NiGeO3 (R32)

This crystal was derived from NiGeO3 (R-3) by rearranging the Ni and Ge atoms into a pattern of space group R32.

HSE06: hybrid DFT, gave the structure
r2SCAN: meta-GGA DFT, relaxed for itself
PET-OMat-S: machine-learned potential, relaxed for itself

Computing times, on virtual CPUs of a shared AMD EPYC server
Method | k-points | One run
HSE06 | 5×5×5 | 3 min on 8 CPUs
r2SCAN | 5×5×5 | 3.9 min on 1 CPU
r2SCAN+rVV10 | 5×5×5 | 1.8 min on 1 CPU
Hartree-Fock | 3×3×3 | 11 min on 2 CPUs
PET-OMat-S | n/a | under 1 s on 1 CPU
PBEsol+DMFT (w2dynamics) | 8×8×8 | not given
One run is the wall time to compute the 20-atom cell from scratch, at fixed geometry with those k-points, plus any analysis of its bands, orbitals and charges, which differs between methods. DMFT's k-points and times are for primitive cells, which can have fewer atoms, and one run covers its bands and all the iterations of its loop.

Bulk NiGeO3 (R32 order with 88% unlike pairs) was computed with parallel spins. At its relaxed geometry under PBEsol, the lower of two antiparallel starts ends about 20 meV per magnetic atom lower, so the moment, gap and stability given are not the ground state's.

data_NiGeO3
_symmetry_space_group_name_H-M 'R32'
_symmetry_Int_Tables_number 155
_cell_length_a 4.964
_cell_length_b 4.964
_cell_length_c 26.487
_cell_angle_alpha 90
_cell_angle_beta 90
_cell_angle_gamma 120
loop_
_atom_site_label
_atom_site_fract_x
_atom_site_fract_y
_atom_site_fract_z
O1 0 0.7191 0
O2 0 0.6666 0.5
O3 0.3532 0.0397 0.0846
Ni1 0 0 0.45
Ge1 0 0 0.0509
Ge2 0 0 0.2017
Ni2 0 0 0.304

At 0 K, PBEsol in a DFT program finds no imaginary vibration at the zone centre. In HSE06 another ordering, of space group R-3, lies 72 meV/atom lower.

Band gap (eV): HSE06 gives 2.68, r2SCAN gives 1.07
Formation energy (eV/atom): HSE06 gives −1.564, r2SCAN gives −1.504
Spin moment per atom (μB): HSE06 gives 0.40, r2SCAN gives 0.40
Volume per atom (Å³): HSE06 gives 9.42, r2SCAN gives 9.44, PET-OMat-S gives 9.83
Bulk modulus (GPa): PET-OMat-S gives 192

Hartree-Fock typically makes a semiconductor's gap 5.9 eV too wide. Hartree-Fock in a DFT program disagrees on the band gap, giving 12.57 eV. PBEsol in a DFT program disagrees on the band gap, giving 0.12 eV. Dynamical mean-field theory (PBEsol+DMFT in w2dynamics; U = 8.9 eV and J = 0.93 eV on Ni d; a static U of 8 eV on O p) describes the paramagnet at 600 K. Such results depend on U and J, and a gap is typically 0.6 eV off. The paramagnet is an insulator, whose gap is set by a wide band with few states. It has a gap of about 2.7 eV and unscreened d moments of up to 1.9 μB.